Crystal record: AgHg2InTeSe3 (Cm)

AgHg2InTeSe3 was built from AgHg2InSe4 (I-42m) by replacing 25% of the Se by Te in an ordered pattern.

Method
The geometry is from r2SCAN (our DFT code, 500 eV cutoff) under symmetry constraints. Values from the hybrid HSE06 (VASP) and PBEsol (our DFT code) follow a separate relaxation.

Computing times, on virtual CPUs of a shared AMD EPYC server
Method | k-points | One run
r2SCAN (our DFT code) | 5×5×5 | 2.8 min on 1 CPU
PBEsol (our DFT code) | 5×5×5 | 1.9 min on 1 CPU
MS0 (VASP) | 5×5×5 | not given
LAK (VASP) | 5×5×5 | not given
LC-ωPBE (our DFT code) | 3×3×3 | 1.7 min on 2 CPUs
HSE06 (VASP) | 3×3×3 | not given
One run is the wall time to compute the 8-atom cell from scratch, at fixed geometry with those k-points, plus any analysis of its bands, orbitals and charges, which differs between methods. Semilocal runs correct the energies, forces and stresses of LC-ωPBE (our DFT code) and HSE06 (VASP) for a coarse k-mesh, and a single run's time leaves them out.

Spin-orbit coupling is left out of the properties listed below, though the crystal holds Hg and Te. The HSE06 k-mesh is coarse, which can put its gap about 0.1 eV off.

Properties
Property | Method and value
Band gap (eV) | r2SCAN gives 0.00, HSE06 gives 0.40, PBEsol gives 0.00
Formation energy (eV/atom) | r2SCAN gives −0.361, HSE06 gives −0.404, PBEsol gives −0.258
Volume per atom (Å³) | r2SCAN gives 30.23, HSE06 gives 30.27, PBEsol gives 29.40
Bulk modulus (GPa) | PBEsol gives 50
Shear modulus (GPa) | PBEsol gives 14
Debye temperature from elasticity (K) | PBEsol gives 155

It has no band gap in r2SCAN.

Stability
At 0 K, r2SCAN finds no imaginary vibration at the zone centre. Its r2SCAN energy of mixing from AgHg2InSe4 and AgHg2InTe4 in the I-42m structure is +6 meV/atom.

Structure
Monoclinic, Cm (No. 8), with a = 8.861 Å, b = 8.855 Å, c = 7.557 Å, β = 125.4°
Te 2a (0.875, 0, 0.239)
Se 4b (0.375, 0.246, 0.758), 2a (0.376, 0, 0.248)
Ag 2a (0.011, 0, 0.986)
In 2a (0.488, 0, 0.995)
Hg 4b (0.500, 0.245, 0.508)

In has 3 Se at 2.61 to 2.62 and 1 Te at 2.80 Å; Ag has 3 Se at 2.64 to 2.66 and 1 Te at 2.79 Å; Hg has 3 Se at 2.68 to 2.72 and 1 Te at 2.81 Å.